Magnetic moments of BiFe2CoO6 (P21/c)

The starting structure is that of CrMn2SbO6 (P-1), with Mn replaced by Fe, Sb replaced by Bi, and Cr replaced by Co.

Method
VASP relaxed the atoms and the lattice in PBE+U, with PBE PAW potentials (O, Fe_pv, Co, Bi), a 520 eV cutoff, Gaussian smearing of 0.05 eV, U = 5.3 eV on Fe d, U = 3.32 eV on Co d and 4×4×3 k-points along the computed cell's own vectors. r2SCAN was run once at that geometry, with no U, from the same starting spins. The spins are collinear and spin–orbit coupling is left out, so no moment has an orbital part. An atom's moment is the part within a sphere round it, so the atoms' moments needn't add up to the cell's. In a test, such moments on V to Ni lay typically 0.2 to 0.4 μB from measured ordered moments. In a test, a search of spin orders like the one below ended with antiparallel spins for three in four known antiferromagnets, and with parallel ones for seven in eight ferromagnets.

Computing times, on virtual CPUs of a shared Intel Xeon server
Method | k-points | Work | Runs | Total CPU time
PBE+U (VASP) | 4×4×3 | 1 cell of 20 atoms, relaxed | 25 | 13 h
r2SCAN (VASP) | 4×4×3 | 1 cell of 20 atoms, fixed geometry | 1 | 1.7 h
A total includes any relaxation, mostly from another method's geometry, and further runs for band edges, spin states, other properties or references, whose cells and meshes can differ.

A machine-learned potential finds that the relaxed structure, once disturbed, distorts and gains about 70 meV per atom or more. The PBE+U formation energy is against the pure elements, each relaxed by the same method but with no U on Fe or Co. It includes the fitted corrections of Wang et al. (2021) that the Materials Project uses: −0.687 eV for each O, −2.256 eV for each Fe and −1.638 eV for each Co. In a test on known compounds, such values lay typically 0.05 eV per atom from measured enthalpies, and over 0.18 in one case of ten. It doesn't show whether the crystal is stable against other compounds.

Structure
The crystal is monoclinic (P21/c). Its 20-atom cell in POSCAR format:
BiFe2CoO6
1.0
5.2122 0.0007 -0.2206
-0.0006 5.3266 0.0042
-0.355 -0.0069 8.7764
O Fe Co Bi
12 4 2 2
Direct
0.8718 0.8045 0.4128
0.3718 0.6955 0.9128
0.1282 0.1955 0.5872
0.6282 0.3045 0.0872
0.8041 0.8519 0.0876
0.3041 0.6481 0.5876
0.1959 0.1481 0.9124
0.6959 0.3519 0.4124
0.338 0.8344 0.2445
0.838 0.6656 0.7445
0.662 0.1656 0.7555
0.162 0.3344 0.2555
0.9927 0.9982 0.7465
0.0073 0.0018 0.2535
0.4927 0.5018 0.2465
0.5073 0.4982 0.7535
0 0.5 0.5
0.5 0 0
0.5 0 0.5
0 0.5 0

Spin moments in μB, in the same order of atoms:
PBE+U: 0.12 −0.12 0.12 −0.12 0.08 −0.08 0.08 −0.08 0.07 −0.07 0.07 −0.07 4.18 4.18 −4.18 −4.18 −1.99 1.99 −0.01 0.01
r2SCAN: 0.14 −0.14 0.14 −0.14 0.14 −0.14 0.14 −0.14 0.09 −0.09 0.09 −0.09 3.93 3.93 −3.93 −3.93 −1.92 1.92 −0.01 0.01

Results
Net spin moment of the 20-atom cell: PBE+U gives 0.00 μB, r2SCAN gives 0.00 μB
Formation energy: PBE+U gives −1.404 eV/atom
Volume: PBE+U gives 12.16 Å³ per atom

In PBE+U the state given has antiparallel spins that cancel, and a gap at the computed k-points. Its spins started with sizes of 5 μB on Fe and 0.6 μB on Co. The crystal was first relaxed from a start with parallel spins, and two other patterns of signs were then tried at that geometry. The lower lay 213 meV per atom of Co or Fe below the first state, so it was relaxed in its turn and is the one given. The first had parallel spins, with a net moment of 24.00 μB for this cell. An order that wasn't tried may lie lower. The same was done from high starting moments on Co, which ended 1 meV per atom higher, with up to 3.0 μB on Co. The relaxation kept the symmetry of the atoms and their starting spins. Any distortions of under 0.02 Å were then averaged out. The crystal started in the space group P-1 and ended in P21/c. That change may belong to this one state at 0 K, and need not be seen in a sample.